Relaxed structures: BaCl2

In BaCl2, every Cl atom was replaced by F, Br or I. Each began in the structure of BaCl2, and the atoms and the lattice relaxed within its symmetry.

BaF2 (P-62m), relaxed in PBEsol:
{"group": "P-62m", "cell": {"a": 6.753, "c": 3.94}, "sites": [["Ba", "1b", 0, 0, 0.5], ["Ba", "2c", "1/3", "2/3", 0], ["F", "3f", 0, 0.257, 0], ["F", "3g", 0, 0.5862, 0.5]]}

BaBr2 (P-62m), relaxed in PBEsol:
{"group": "P-62m", "cell": {"a": 8.397, "c": 4.79}, "sites": [["Ba", "1b", 0, 0, 0.5], ["Ba", "2c", "1/3", "2/3", 0], ["Br", "3f", 0, 0.2564, 0], ["Br", "3g", 0, 0.5909, 0.5]]}

BaBr2 (P-62m), held on the lattice of BaCl2, relaxed in PBEsol:
{"group": "P-62m", "cell": {"a": 7.978, "c": 4.582}, "sites": [["Ba", "1b", 0, 0, 0.5], ["Ba", "2c", "1/3", "2/3", 0], ["Br", "3f", 0, 0.2546, 0], ["Br", "3g", 0, 0.5886, 0.5]]}
